Relaxed structures: AlP

A uniaxial stress strained AlP along [1-100]. Positive strain is tensile. The atoms and the rest of the lattice relaxed, so that the only stress is the imposed one.

AlP (P63mc), +1% uniaxial strain along [1-100], relaxed in PBE:
{"group": "Cmc2_1", "cell": {"a": 3.875, "b": 6.801, "c": 6.371}, "sites": [["Al", "4a", 0, 0.3331, 0.5003], ["P", "4a", 0, 0.335, 0.1247]]}

AlP (P63mc), +2% uniaxial strain along [1-100], relaxed in PBE:
{"group": "Cmc2_1", "cell": {"a": 3.864, "b": 6.868, "c": 6.36}, "sites": [["Al", "4a", 0, 0.3328, 0.5007], ["P", "4a", 0, 0.3366, 0.1243]]}

AlP (P63mc), +3% uniaxial strain along [1-100], relaxed in PBE:
{"group": "Cmc2_1", "cell": {"a": 3.852, "b": 6.936, "c": 6.348}, "sites": [["Al", "4a", 0, 0.3326, 0.5011], ["P", "4a", 0, 0.338, 0.1239]]}

AlP (P63mc), +3% uniaxial strain along [1-100], other dimensions held, relaxed in PBE:
{"group": "Cmc2_1", "cell": {"a": 3.888, "b": 6.936, "c": 6.382}, "sites": [["Al", "4a", 0, 0.3328, 0.501], ["P", "4a", 0, 0.3368, 0.124]]}
